Relaxed structures: AgZnTe2

The Zn and Ag atoms of AgZnTe2 were arranged in different patterns on the sites that they share. All patterns used one cell of 16 atoms with 8 of these sites, and the atoms and the lattice relaxed.

AgZnTe2 (Fdd2), relaxed in PBEsol (VASP):
{"group": "Fdd2", "cell": {"a": 8.75, "b": 8.763, "c": 12.027}, "sites": [["Ag", "8a", 0, 0, 0.9999], ["Te", "16b", 0.0059, 0.256, 0.875], ["Zn", "8a", 0, 0, 0.5]]}

AgZnTe2 (Cm), relaxed in PBEsol (VASP):
{"group": "Cm", "cell": {"a": 7.405, "b": 4.288, "c": 7.655, "beta": 108.71}, "sites": [["Ag", "2a", 0.0022, 0, 0.0059], ["Te", "2a", 0.1206, 0.5, 0.8621], ["Te", "2a", 0.1268, 0, 0.3806], ["Zn", "2a", 0.0005, 0.5, 0.5014]]}
